Computed properties of Sr5MgSe5S (Cm)

This crystal was modelled from Ca5MgS6 (C2/m) by replacing Ca by Sr, then replacing 83.3% of the S by Se in an ordered pattern.

Method
Structure relaxed by r2SCAN in our DFT code. Also run on that structure: G0W0@r2SCAN (VASP). Relaxed separately: PBEsol (our DFT code).

Computing times, on virtual CPUs of a shared AMD EPYC server
Method | k-points | One run
r2SCAN (our DFT code) | 5×5×4 | 2.4 min on 1 CPU
PBEsol (our DFT code) | 5×5×4 | 2 min on 1 CPU
HSE06 (VASP) | 3×3×2 | not given
HISS (our DFT code) | 3×3×2 | 80 s on 2 CPUs
G0W0@r2SCAN (VASP) | 2×2×2 | not given
evGW@r2SCAN (VASP) | 2×2×2 | not given
One run is the wall time to compute the 12-atom cell from scratch, at fixed geometry with those k-points, plus any analysis of its bands, orbitals and charges, which differs between methods.

The G0W0@r2SCAN gap is rough, as its basis and k-mesh aren't fully converged. The formation energy's elemental references include the S8 molecule.

Structure
The crystal is monoclinic, Cm (No. 8), with a = 7.512 Å, b = 12.975 Å, c = 7.503 Å, β = 109.8°. Its sites are Mg 2a (0.487, 0, 0.510); S 2a (0.265, 0, 0.738); Se 2a (0.739, 0, 0.257), 4b (0.237, 0.3419, 0.739), 4b (0.264, 0.1585, 0.262); Sr 2a (0.004, 0, 0.998), 4b (0.497, 0.1654, 0.997), 4b (0.004, 0.1631, 0.501).

Properties
Band gap (eV): r2SCAN gives 2.75, G0W0@r2SCAN gives 3.84, PBEsol gives 2.13
Formation energy (eV/atom): r2SCAN gives −2.192, PBEsol gives −1.920
Volume per atom (Å³): r2SCAN gives 28.66, PBEsol gives 27.70
Mean static permittivity: r2SCAN gives 18.2, PBEsol gives 17.0

In r2SCAN the gap is indirect; the valence edge is mainly Se p; the conduction edge is mainly Sr d. evGW@r2SCAN tends to overestimate gaps. The self-consistent evGW@r2SCAN in the program VASP gives a band gap of 3.98 eV.

Stability
At 0 K, r2SCAN finds no imaginary vibration at the zone centre. Its r2SCAN energy of mixing from Sr5MgS6 and Sr5MgSe6 in the C2/m structure is +5 meV/atom.